Relaxed structures: Si

In pure Si, a fraction x of the Si atoms was replaced by Ge. Every composition used one cell of 8 atoms, and the atoms and the lattice relaxed.

Si (I4/mmm), relaxed in r2SCAN (VASP):
{"group": "I4/mmm", "cell": {"a": 6.649, "c": 3.842}, "sites": [["Si", "8h", 0.1788, 0.1788, 0]]}

Si3Ge5 (Amm2), relaxed in r2SCAN (VASP):
{"group": "Amm2", "cell": {"a": 3.939, "b": 9.619, "c": 9.671}, "sites": [["Ge", "2a", 0, 0, 0.1802], ["Ge", "2a", 0, 0, 0.8243], ["Ge", "2b", 0.5, 0, 0.6783], ["Ge", "4e", 0.5, 0.1813, 0.497], ["Si", "2b", 0.5, 0, 0.3218], ["Si", "4d", 0, 0.1777, 0.0007]]}

Si3Ge5 (Amm2), relaxed in PBEsol (GPAW):
{"group": "Amm2", "cell": {"a": 3.949, "b": 9.645, "c": 9.697}, "sites": [["Ge", "2a", 0, 0, 0.1799], ["Ge", "2a", 0, 0, 0.8244], ["Ge", "2b", 0.5, 0, 0.6783], ["Ge", "4e", 0.5, 0.1814, 0.497], ["Si", "2b", 0.5, 0, 0.3217], ["Si", "4d", 0, 0.1774, 0.0008]]}

Si3Ge5 (Amm2), relaxed in LDA (VASP):
{"group": "Amm2", "cell": {"a": 3.927, "b": 9.589, "c": 9.644}, "sites": [["Ge", "2a", 0, 0, 0.1801], ["Ge", "2a", 0, 0, 0.8243], ["Ge", "2b", 0.5, 0, 0.6783], ["Ge", "4e", 0.5, 0.1816, 0.4969], ["Si", "2b", 0.5, 0, 0.3217], ["Si", "4d", 0, 0.1774, 0.0009]]}

Ge (I4/mmm), relaxed in r2SCAN (VASP):
{"group": "I4/mmm", "cell": {"a": 6.943, "c": 4.011}, "sites": [["Ge", "8h", 0.1787, 0.1787, 0]]}

Ge (I4/mmm), relaxed in LDA (VASP):
{"group": "I4/mmm", "cell": {"a": 6.925, "c": 3.995}, "sites": [["Ge", "8h", 0.1786, 0.1786, 0]]}
